Triclinic SnPb5C4Ge2 from first principles

SnPb5C4Ge2 was derived from Si3C2Ge (Imm2; itself made from SiC by substitution) by replacing Si by Pb, then replacing 16.7% of the Pb by Sn in an ordered pattern.

The geometry is from r2SCAN (500 eV cutoff). Values from the hybrid HSE06 and PBEsol follow a separate relaxation.

Computing times, on virtual CPUs of a shared AMD EPYC server
Method | k-points | One run
r2SCAN | 6×6×5 | 2.4 min on 2 CPUs
PBEsol | 6×6×5 | 3.5 min on 1 CPU
HSE06 | 6×6×5 | 3.1 min on 8 CPUs
One run is the wall time to compute the 12-atom cell from scratch, at fixed geometry with those k-points, plus any analysis of its bands, orbitals and charges, which differs between methods.

The formation energy's elemental references include diamond-cubic C. HSE06 tends to make a metal's bands too wide and its moments too large, so a GGA is often nearer to measurement. The density of states is a broadened average over interpolated bands, and can be 20% or more from the value at the Fermi level itself.

Property | r2SCAN | HSE06 | PBEsol
Formation energy (eV/atom) | 1.007 | 1.123 | 1.075
Volume per atom (Å³) | 22.05 | 21.64 | 21.75
Bulk modulus (GPa) | n/a | n/a | 71
Density of states within 0.4 eV of E_F (states/eV per atom) | 0.16 | 0.12 | 0.20

It has no band gap in r2SCAN. It has none in HSE06 either.

At 0 K, r2SCAN finds no imaginary vibration at the zone centre. In r2SCAN it is unstable against its elements.

The crystal is triclinic (P1). Its primitive cell in extended XYZ format, in Å:
12
Lattice="1.9457 -5.9664 2.8264 -1.9467 -5.9831 -2.8599 3.8946 -0.016 -5.6876" pbc="T T T"
C 1.874 -9.905 -2.904
C 0.073 -3.914 -0.05
C 3.896 -8.027 -5.699
C 1.945 -2.127 -2.78
Sn 1.946 -3.75 -1.279
Pb 3.894 -9.739 -4.155
Pb 1.947 -8.198 -1.312
Pb 3.892 -2.254 -4.121
Pb 3.897 -5.975 -4.638
Pb -0.005 -6.002 -4.624
Ge 1.939 -6.009 -8.496
Ge 1.957 -5.917 -2.799